Relaxed structures: CuCl

The outermost plane of Cl on both faces of a (110) film of CuCl was replaced by F, Br or I. The film has 10 atoms in its cell. They relaxed, at the in-plane lattice that an earlier step gave it.

A (110) film of CuCl, about 9 Å thick, relaxed in PBEsol (Quantum ESPRESSO):
10
Lattice="5.3115 0 0 0 3.7558 0 0 0 20.5116" pbc="T T F"
Cl 3.868 0 6.331
Cu 3.212 1.878 7.385
Cu 5.014 0 8.227
Cl 1.202 1.878 8.425
Cl 3.958 0 10.256
Cu 2.646 1.878 10.256
Cl 1.202 1.878 12.086
Cu 5.014 0 12.284
Cu 3.212 1.878 13.127
Cl 3.868 0 14.18

A (110) film of CuCl, about 9 Å thick, with F for the outermost Cl, relaxed in PBEsol (Quantum ESPRESSO):
10
Lattice="5.3115 0 0 0 3.7558 0 0 0 20.9232" pbc="T T F"
F 3.94 0 7.381
Cu 3.618 1.878 7.661
Cl 1.231 1.878 8.29
Cu 0.029 0 9.178
Cl 3.5 0 10.462
Cu 1.437 1.878 10.462
Cu 0.029 0 11.745
Cl 1.231 1.878 12.633
Cu 3.618 1.878 13.262
F 3.94 0 13.542

A (110) film of CuCl, about 9 Å thick, with Br for the outermost Cl, relaxed in PBEsol (Quantum ESPRESSO):
10
Lattice="5.3115 0 0 0 3.7558 0 0 0 20.9232" pbc="T T F"
Br 3.932 0 6.328
Cu 3.193 1.878 7.622
Cu 4.971 0 8.423
Cl 1.194 1.878 8.643
Cl 3.965 0 10.462
Cu 2.651 1.878 10.462
Cl 1.194 1.878 12.28
Cu 4.971 0 12.5
Cu 3.193 1.878 13.301
Br 3.932 0 14.595

A (110) film of CuCl, about 9 Å thick, with I for the outermost Cl, relaxed in PBEsol (Quantum ESPRESSO):
10
Lattice="5.3115 0 0 0 3.7558 0 0 0 20.9232" pbc="T T F"
I 3.977 0 6.109
Cu 3.174 1.878 7.619
Cu 4.945 0 8.397
Cl 1.187 1.878 8.661
Cl 3.972 0 10.462
Cu 2.661 1.878 10.462
Cl 1.187 1.878 12.262
Cu 4.945 0 12.527
Cu 3.174 1.878 13.304
I 3.977 0 14.814
